Relaxed structures: O2I

One point defect at a time was put into O2I: O vacancy (site 3 of 4); I vacancy (4-fold site). The perfect cell has 24 atoms. Its lattice was held, and the atoms relaxed.

A neutral O vacancy (site 3 of 4) in O2I (P21/c), 24-atom cell, relaxed in r2SCAN+D3(BJ):
23
Lattice="0 -6.7073 0 -7.7417 0 -0.0065 3.7042 0 -7.4428" pbc="T T T"
O -3.746 -5.276 -7.282
O 0.516 -0.865 -6.455
I -2.201 -5.163 -6.32
I 1.86 -4.255 -6.155
O -2.425 -0.294 -5.694
O 0.158 -3.571 -5.556
I -4.259 -0.905 -4.956
O -2.87 -4.281 -4.917
I -0.05 -1.554 -4.91
O -0.217 -6.304 -4.189
O 1.567 -1.738 -4.059
O -5.527 -4.934 -3.556
O -3.802 -0.362 -3.216
O -1.144 -2.369 -2.669
I -3.988 -4.974 -2.562
I 0.165 -5.818 -2.363
O -4.238 -3.077 -2.012
O -1.545 -6.445 -1.699
I -1.85 -1.724 -1.164
O -4.643 -5.668 -1.05
I -5.906 -2.519 -1.025
O -2.1 -3.757 -0.528
O -0.378 -1.659 -0.072

A neutral O vacancy (site 3 of 4) in O2I (P21/c), 24-atom cell, relaxed in rVV10:
23
Lattice="0 -6.8275 0 -7.8106 0 -0.0019 3.7416 0 -7.3795" pbc="T T T"
O -3.793 -5.341 -7.168
O 0.56 -0.889 -6.5
I -2.187 -5.195 -6.209
I 1.869 -4.376 -6.097
O -2.402 -0.324 -5.655
O 0.103 -3.673 -5.54
I -0.061 -1.568 -4.919
I -4.261 -0.945 -4.92
O -2.892 -4.334 -4.753
O -0.212 -6.367 -4.202
O 1.577 -1.795 -4.034
O -5.58 -5.045 -3.512
O -3.816 -0.408 -3.127
O -1.141 -2.403 -2.738
I -4.001 -5.07 -2.488
I 0.17 -5.886 -2.329
O -4.262 -3.104 -1.985
O -1.587 -6.529 -1.668
I -1.889 -1.767 -1.198
I -6 -2.533 -1.015
O -4.711 -5.762 -0.947
O -2.107 -3.873 -0.581
O -0.365 -1.717 -0.072

A neutral I vacancy (4-fold site) in O2I (P21/c), 24-atom cell, spin-polarized, relaxed in r2SCAN+D3(BJ):
23
Lattice="0 -6.7073 0 -7.7417 0 -0.0065 3.7042 0 -7.4428" pbc="T T T"
O 3.375 -1.935 -7.292
O -3.796 -4.98 -6.98
I -2.142 -4.633 -6.241
O 0.692 -0.968 -6.231
O -2.1 -0.742 -5.872
I 1.989 -4.338 -5.825
O 0.205 -3.606 -5.298
O -2.594 -3.394 -5.042
I -3.611 -0.994 -4.857
I -0.065 -1.65 -4.785
O -3.848 -5.971 -4.358
O -0.181 -6.273 -3.957
O 1.567 -1.735 -3.846
O -6.006 -4.245 -2.815
O -0.903 -2.746 -2.382
O -4.134 -2.267 -2.309
I -0.072 -5.761 -2.172
I -5.842 -2.641 -1.985
O -1.545 -0.091 -1.62
O -6.465 -0.042 -1.592
I -1.743 -2.055 -0.933
O -2.125 -4.001 -0.205
O -5.184 -3.608 -0.193

A neutral I vacancy (4-fold site) in O2I (P21/c), 24-atom cell, spin-polarized, relaxed in rVV10:
23
Lattice="0 -6.8275 0 -7.8106 0 -0.0019 3.7416 0 -7.3795" pbc="T T T"
O 3.429 -2.032 -7.193
O -3.824 -5.058 -6.957
O 0.666 -0.999 -6.304
I -2.178 -4.697 -6.101
I 1.954 -4.477 -5.751
O -2.103 -0.752 -5.83
O 0.153 -3.727 -5.217
O -2.69 -3.429 -4.895
I -0.078 -1.646 -4.782
I -3.673 -1.011 -4.815
O -3.912 -6.052 -4.342
O -0.194 -6.361 -3.962
O 1.634 -1.744 -3.89
O -5.993 -4.321 -2.791
O -0.843 -2.79 -2.414
O -4.12 -2.243 -2.259
I -0.049 -5.867 -2.116
I -5.864 -2.675 -1.947
O -6.489 -0.087 -1.562
O -1.577 -0.058 -1.563
I -1.754 -2.127 -0.934
O -2.184 -4.115 -0.248
O -5.188 -3.642 -0.127
